Relaxed structures: YNi2B2

In YNi2B2, every B atom was replaced by C, P or Ga. Each began in the structure of YNi2B2, and the atoms and the lattice relaxed within its symmetry.

YNi2B2 (Fddd), relaxed in BEEF-vdW (VASP):
{"group": "Fddd", "origin": 2, "cell": {"a": 5.88, "b": 9.111, "c": 9.344}, "sites": [["B", "16f", 0.125, 0.3067, 0.125], ["Ni", "16g", 0.125, 0.125, 0.2559], ["Y", "8b", 0.125, 0.125, 0.625]]}

YNi2B2 (Fddd), relaxed in HSE06 (our DFT code):
{"group": "Fddd", "origin": 2, "cell": {"a": 5.773, "b": 9.178, "c": 9.18}, "sites": [["B", "16g", 0.125, 0.125, 0.4482], ["Ni", "16f", 0.125, 0.2573, 0.625], ["Y", "8a", 0.125, 0.125, 0.125]]}

YNi2B2 (Fddd), relaxed in LDA (CP2K):
{"group": "Fddd", "origin": 2, "cell": {"a": 5.71, "b": 8.917, "c": 9.158}, "sites": [["B", "16f", 0.125, 0.3054, 0.125], ["Ni", "16g", 0.125, 0.125, 0.2553], ["Y", "8b", 0.125, 0.125, 0.625]]}

YNi2C2 (Fddd), relaxed in PBEsol (our DFT code):
{"group": "Fddd", "origin": 2, "cell": {"a": 5.913, "b": 8.666, "c": 8.743}, "sites": [["C", "16g", 0.125, 0.125, 0.4378], ["Ni", "16f", 0.125, 0.2608, 0.625], ["Y", "8a", 0.125, 0.125, 0.125]]}

YNi2C2 (Fddd), relaxed in BEEF-vdW (VASP):
{"group": "Fddd", "origin": 2, "cell": {"a": 6.119, "b": 8.718, "c": 8.791}, "sites": [["C", "16g", 0.125, 0.125, 0.432], ["Ni", "16f", 0.125, 0.2618, 0.625], ["Y", "8a", 0.125, 0.125, 0.125]]}

YNi2C2 (Fddd), relaxed in HSE06 (our DFT code):
{"group": "Fddd", "origin": 2, "cell": {"a": 5.906, "b": 8.751, "c": 8.774}, "sites": [["C", "16f", 0.125, 0.3122, 0.125], ["Ni", "16g", 0.125, 0.125, 0.2655], ["Y", "8b", 0.125, 0.125, 0.625]]}

YNi2P2 (Fddd), unstable to distortion according to a learned potential, relaxed in r2SCAN (our DFT code):
{"group": "Fddd", "origin": 2, "cell": {"a": 5.544, "b": 9.404, "c": 11.442}, "sites": [["Ni", "16g", 0.125, 0.125, 0.0152], ["P", "16f", 0.125, 0.3191, 0.125], ["Y", "8b", 0.125, 0.125, 0.625]]}

YNi2P2 (Fddd), unstable to distortion according to a learned potential, relaxed in PBEsol (our DFT code):
{"group": "Fddd", "origin": 2, "cell": {"a": 5.437, "b": 9.321, "c": 11.486}, "sites": [["Ni", "16g", 0.125, 0.125, 0.0167], ["P", "16f", 0.125, 0.3211, 0.125], ["Y", "8b", 0.125, 0.125, 0.625]]}

YNi2P2 (Fddd), unstable to distortion according to a learned potential, relaxed in BEEF-vdW (VASP):
{"group": "Fddd", "origin": 2, "cell": {"a": 5.523, "b": 9.421, "c": 11.672}, "sites": [["Ni", "16g", 0.125, 0.125, 0.0169], ["P", "16f", 0.125, 0.3218, 0.125], ["Y", "8b", 0.125, 0.125, 0.625]]}

YNi2P2 (Fddd), unstable to distortion according to a learned potential, relaxed in HSE06 (our DFT code):
{"group": "Fddd", "origin": 2, "cell": {"a": 5.455, "b": 9.364, "c": 11.515}, "sites": [["Ni", "16g", 0.125, 0.125, 0.0153], ["P", "16f", 0.125, 0.3193, 0.125], ["Y", "8b", 0.125, 0.125, 0.625]]}

YNi2Ga2 (Fddd), relaxed in PBEsol (our DFT code):
{"group": "Fddd", "origin": 2, "cell": {"a": 5.086, "b": 10.039, "c": 12.745}, "sites": [["Ga", "16f", 0.125, 0.3202, 0.125], ["Ni", "16g", 0.125, 0.125, 0.0227], ["Y", "8b", 0.125, 0.125, 0.625]]}

YNi2Ga2 (Fddd), relaxed in BEEF-vdW (VASP):
{"group": "Fddd", "origin": 2, "cell": {"a": 5.169, "b": 10.225, "c": 13.017}, "sites": [["Ga", "16f", 0.125, 0.3205, 0.125], ["Ni", "16g", 0.125, 0.125, 0.0228], ["Y", "8b", 0.125, 0.125, 0.625]]}

YNi2Ga2 (Fddd), relaxed in HSE06 (our DFT code):
{"group": "Fddd", "origin": 2, "cell": {"a": 5.077, "b": 10.146, "c": 12.946}, "sites": [["Ga", "16f", 0.125, 0.317, 0.125], ["Ni", "16g", 0.125, 0.125, 0.0217], ["Y", "8b", 0.125, 0.125, 0.625]]}

YNi2Ga2 (Fddd), relaxed in LDA (CP2K):
{"group": "Fddd", "origin": 2, "cell": {"a": 5.023, "b": 9.932, "c": 12.611}, "sites": [["Ga", "16f", 0.125, 0.3209, 0.125], ["Ni", "16g", 0.125, 0.125, 0.0232], ["Y", "8b", 0.125, 0.125, 0.625]]}

YNi2P2 (Fddd), held on the lattice of YNi2B2, relaxed in r2SCAN (our DFT code):
{"group": "Fddd", "origin": 2, "cell": {"a": 5.808, "b": 9.067, "c": 9.292}, "sites": [["Ni", "16g", 0.125, 0.125, 0.0075], ["P", "16f", 0.125, 0.3228, 0.125], ["Y", "8b", 0.125, 0.125, 0.625]]}

YNi2P2 (Fddd), held on the lattice of YNi2B2, relaxed in PBEsol (our DFT code):
{"group": "Fddd", "origin": 2, "cell": {"a": 5.771, "b": 9.004, "c": 9.263}, "sites": [["Ni", "16g", 0.125, 0.125, 0.0084], ["P", "16f", 0.125, 0.3245, 0.125], ["Y", "8b", 0.125, 0.125, 0.625]]}

YNi2P2 (Fddd), held on the lattice of YNi2B2, relaxed in BEEF-vdW (VASP):
{"group": "Fddd", "origin": 2, "cell": {"a": 5.879, "b": 9.11, "c": 9.345}, "sites": [["Ni", "16g", 0.125, 0.125, 0.0082], ["P", "16f", 0.125, 0.3253, 0.125], ["Y", "8b", 0.125, 0.125, 0.625]]}

YNi2P2 (Fddd), held on the lattice of YNi2B2, relaxed in HSE06 (our DFT code):
{"group": "Fddd", "origin": 2, "cell": {"a": 5.772, "b": 9.178, "c": 9.182}, "sites": [["Ni", "16f", 0.125, 0.0065, 0.625], ["P", "16g", 0.125, 0.125, 0.4295], ["Y", "8a", 0.125, 0.125, 0.125]]}
